Relaxed structures: FePt4Ni3

In FePt4Ni3, a fraction x of the Ni atoms was replaced by Co. Every composition used one cell of 16 atoms with 6 of these sites, and the atoms and the lattice relaxed.

FePt4Ni3 (P-4m2), spin-polarized, relaxed in PBE (VASP):
{"group": "P-4m2", "cell": {"a": 3.789, "c": 7.557}, "sites": [["Fe", "1a", 0, 0, 0], ["Ni", "1b", 0.5, 0.5, 0], ["Ni", "2g", 0, 0.5, 0.7664], ["Pt", "1c", 0.5, 0.5, 0.5], ["Pt", "1d", 0, 0, 0.5], ["Pt", "2g", 0, 0.5, 0.2303]]}

FePt4Co2Ni (P-4m2), spin-polarized, relaxed in PBE (VASP):
{"group": "P-4m2", "cell": {"a": 3.796, "c": 7.538}, "sites": [["Co", "2g", 0, 0.5, 0.7624], ["Fe", "1a", 0, 0, 0], ["Ni", "1b", 0.5, 0.5, 0], ["Pt", "1c", 0.5, 0.5, 0.5], ["Pt", "1d", 0, 0, 0.5], ["Pt", "2g", 0, 0.5, 0.2301]]}

FePt4Co3 (P-4m2), spin-polarized, relaxed in PBE (VASP):
{"group": "P-4m2", "cell": {"a": 3.789, "c": 7.573}, "sites": [["Co", "1b", 0.5, 0.5, 0], ["Co", "2g", 0, 0.5, 0.7633], ["Fe", "1a", 0, 0, 0], ["Pt", "1c", 0.5, 0.5, 0.5], ["Pt", "1d", 0, 0, 0.5], ["Pt", "2g", 0, 0.5, 0.2313]]}
